Relaxed structures: RuAl2

In RuAl2, a fraction x of the Al atoms was replaced by Ga. Every composition used one cell of 6 atoms with 4 of these sites, and the atoms and the lattice relaxed.

RuAl2 (Fddd), relaxed in TM (VASP):
{"group": "Fddd", "origin": 2, "cell": {"a": 4.698, "b": 7.957, "c": 8.775}, "sites": [["Al", "16f", 0.125, 0.2954, 0.125], ["Ru", "8b", 0.125, 0.125, 0.625]]}

Ru2Al3Ga (C2), relaxed in PBEsol (GPAW):
{"group": "C2", "cell": {"a": 4.708, "b": 8.022, "c": 4.967, "beta": 118.08}, "sites": [["Al", "2a", 0, 0.1709, 0], ["Al", "2a", 0, 0.8288, 0], ["Al", "2b", 0, 0.5792, 0.5], ["Ga", "2b", 0, 0.9196, 0.5], ["Ru", "2a", 0, 0.5013, 0], ["Ru", "2b", 0, 0.2502, 0.5]]}

Ru2Al3Ga (C2), relaxed in TM (VASP):
{"group": "C2", "cell": {"a": 4.698, "b": 7.993, "c": 4.96, "beta": 117.99}, "sites": [["Al", "2a", 0, 0.17, 0], ["Al", "2a", 0, 0.8295, 0], ["Al", "2b", 0, 0.5799, 0.5], ["Ga", "2b", 0, 0.919, 0.5], ["Ru", "2a", 0, 0.5014, 0], ["Ru", "2b", 0, 0.2502, 0.5]]}

RuAlGa (Fdd2), relaxed in PBEsol (GPAW):
{"group": "Fdd2", "cell": {"a": 4.709, "b": 8.745, "c": 8.055}, "sites": [["Al", "8a", 0, 0, 0.421], ["Ga", "8a", 0, 0, 0.0805], ["Ru", "8a", 0, 0, 0.7485]]}

RuAlGa (Fdd2), relaxed in r2SCAN (VASP):
{"group": "Fdd2", "cell": {"a": 4.699, "b": 8.742, "c": 8.059}, "sites": [["Al", "8a", 0, 0, 0.4207], ["Ga", "8a", 0, 0, 0.0813], ["Ru", "8a", 0, 0, 0.748]]}

RuAlGa (Fdd2), relaxed in TM (VASP):
{"group": "Fdd2", "cell": {"a": 4.696, "b": 8.744, "c": 8.023}, "sites": [["Al", "8a", 0, 0, 0.4204], ["Ga", "8a", 0, 0, 0.0809], ["Ru", "8a", 0, 0, 0.7486]]}

Ru2AlGa3 (C2), relaxed in PBEsol (GPAW):
{"group": "C2", "cell": {"a": 4.72, "b": 8.103, "c": 4.954, "beta": 118.37}, "sites": [["Al", "2a", 0, 0.1708, 0], ["Ga", "2a", 0, 0.8298, 0], ["Ga", "2b", 0, 0.5807, 0.5], ["Ga", "2b", 0, 0.9202, 0.5], ["Ru", "2a", 0, 0.4998, 0], ["Ru", "2b", 0, 0.2487, 0.5]]}

Ru2AlGa3 (C2), relaxed in r2SCAN (VASP):
{"group": "C2", "cell": {"a": 4.713, "b": 8.123, "c": 4.95, "beta": 118.31}, "sites": [["Al", "2a", 0, 0.1705, 0], ["Ga", "2a", 0, 0.8303, 0], ["Ga", "2b", 0, 0.5816, 0.5], ["Ga", "2b", 0, 0.9197, 0.5], ["Ru", "2a", 0, 0.4996, 0], ["Ru", "2b", 0, 0.2484, 0.5]]}

Ru2AlGa3 (C2), relaxed in TM (VASP):
{"group": "C2", "cell": {"a": 4.71, "b": 8.075, "c": 4.957, "beta": 118.31}, "sites": [["Al", "2a", 0, 0.1704, 0], ["Ga", "2a", 0, 0.8301, 0], ["Ga", "2b", 0, 0.5806, 0.5], ["Ga", "2b", 0, 0.9198, 0.5], ["Ru", "2a", 0, 0.5001, 0], ["Ru", "2b", 0, 0.249, 0.5]]}

RuGa2 (Fddd), relaxed in HSE06 (VASP):
{"group": "Fddd", "origin": 2, "cell": {"a": 4.727, "b": 8.173, "c": 8.682}, "sites": [["Ga", "16f", 0.125, 0.2951, 0.125], ["Ru", "8b", 0.125, 0.125, 0.625]]}

RuGa2 (Fddd), relaxed in PBEsol (GPAW):
{"group": "Fddd", "origin": 2, "cell": {"a": 4.733, "b": 8.15, "c": 8.686}, "sites": [["Ga", "16f", 0.125, 0.295, 0.125], ["Ru", "8b", 0.125, 0.125, 0.625]]}
